Ru2AsSe (Pmm2)

Ru2AsSe was built from Ru2PS (Pmm2; itself made from TaS by substitution) by replacing P by As, then replacing S by Se.

How was it computed?
We optimised the atoms and lattice with plane-wave LDA, keeping the symmetry. For comparison we relaxed it with r2SCAN.

Computing times, on virtual CPUs of a shared Intel Xeon (Granite Rapids) server
Method | k-points | One run
LDA | 10×12×6 | 2.1 min on 1 CPU
r2SCAN | 10×12×6 | 3 min on 1 CPU
One run is the wall time to compute the 4-atom cell from scratch, at fixed geometry with those k-points, plus any analysis of its bands, orbitals and charges, which differs between methods.

A machine-learned potential finds that this structure, once disturbed, distorts and gains at least 95 meV per atom. The density of states is a broadened average over interpolated bands, and can be 20% or more from the value at the Fermi level itself. The Fermi velocity is from interpolated bands, which at times puts it 10 to 20% too low.

Where are the atoms?
The crystal is orthorhombic (Pmm2). Its primitive cell in JSON:
{"lattice_angstrom": [[3.3574, 0.0, 0.0], [0.0, 2.9692, 0.0], [0.0, 0.0, 6.3582]], "species": ["As", "Se", "Ru", "Ru"], "fractional": [[0.0, 0.5, 0.0006], [0.5, 0.5, 0.5027], [0.0, 0.0, 0.2989], [0.5, 0.0, 0.8645]]}

What does the calculation predict?
Property | LDA | r2SCAN
Formation energy (eV/atom) | 0.082 | 0.077
Volume per atom (Å³) | 15.85 | 16.60
Density of states at E_F (states/eV per atom) | 0.57 | 0.54
Highest phonon at Γ (cm⁻¹) | 288 | n/a
Mean Fermi velocity (10⁵ m/s) | 3.3 | 3.4

It has no band gap in LDA, and the states at the Fermi level are mainly Ru d. The machine-learned potential SevenNet-l3i5 has no result, as it relaxes the parent to another structure.

What is known of its stability?
At 0 K, LDA finds it unstable against strain. In LDA it is unstable against its elements.